Relaxed structures: HfSnSeS3

A uniaxial stress strained a sheet of HfSnSeS3 along a shortest lattice vector. Positive strain is tensile. The atoms and the rest of the lattice relaxed, so that the only stress is the imposed one.

A sheet of HfSnSeS3, -2% uniaxial strain along a shortest lattice vector, relaxed in PBEsol (VASP):
12
Lattice="7.1076 0 0 -3.5538 6.4297 0 0 0 16.0847" pbc="T T F"
Se 3.554 2.096 6.383
S 0 2.125 6.583
S -1.781 5.259 6.587
S 1.781 5.259 6.587
Hf 1.777 3.141 8.042
Hf 5.331 3.141 8.042
Sn 0 6.355 8.042
Sn 3.554 6.355 8.042
S 1.773 1.023 9.498
S 5.335 1.023 9.498
S 3.554 4.156 9.501
Se 0 4.185 9.702

A sheet of HfSnSeS3, -1% uniaxial strain along a shortest lattice vector, relaxed in PBEsol (VASP):
12
Lattice="7.1802 0 0 -3.5901 6.4148 0 0 0 16.0847" pbc="T T F"
Se 3.59 2.094 6.389
S 0 2.126 6.59
S -1.8 5.249 6.591
S 1.8 5.249 6.591
Hf 1.795 3.133 8.042
Hf 5.385 3.133 8.042
Sn 0 6.341 8.042
Sn 3.59 6.341 8.042
S 1.79 1.017 9.494
S 5.391 1.017 9.494
S 3.59 4.141 9.494
Se 0 4.173 9.695

A sheet of HfSnSeS3, +1% uniaxial strain along a shortest lattice vector, relaxed in PBEsol (VASP):
12
Lattice="7.3252 0 0 -3.6626 6.3816 0 0 0 16.0847" pbc="T T F"
Se 3.663 2.087 6.402
S 0 2.125 6.605
S -1.84 5.229 6.599
S 1.84 5.229 6.599
Hf 1.831 3.117 8.042
Hf 5.494 3.117 8.042
Sn 0 6.308 8.042
Sn 3.663 6.308 8.042
S 1.823 1.006 9.485
S 5.502 1.006 9.485
S 3.663 4.109 9.48
Se 0 4.147 9.683

A sheet of HfSnSeS3, +2% uniaxial strain along a shortest lattice vector, relaxed in PBEsol (VASP):
12
Lattice="7.3977 0 0 -3.6989 6.3543 0 0 0 16.0847" pbc="T T F"
Se 3.699 2.084 6.41
S 0 2.129 6.613
S -1.861 5.222 6.604
S 1.861 5.222 6.604
Hf 1.849 3.104 8.042
Hf 5.548 3.104 8.042
Sn 0 6.281 8.042
Sn 3.699 6.281 8.042
S 1.838 0.986 9.481
S 5.56 0.986 9.481
S 3.699 4.079 9.472
Se 0 4.123 9.675

A sheet of HfSnSeS3, +2% uniaxial strain along a shortest lattice vector, other dimensions held, relaxed in PBEsol (VASP):
12
Lattice="7.3977 0 0 -3.6989 6.3991 0 0 0 16.0847" pbc="T T F"
Se 3.699 2.095 6.415
S 0 2.141 6.619
S -1.861 5.253 6.61
S 1.861 5.253 6.61
Hf 1.849 3.126 8.042
Hf 5.548 3.126 8.042
Sn 0 6.325 8.042
Sn 3.699 6.325 8.042
S 1.838 0.998 9.474
S 5.56 0.998 9.474
S 3.699 4.11 9.466
Se 0 4.156 9.67
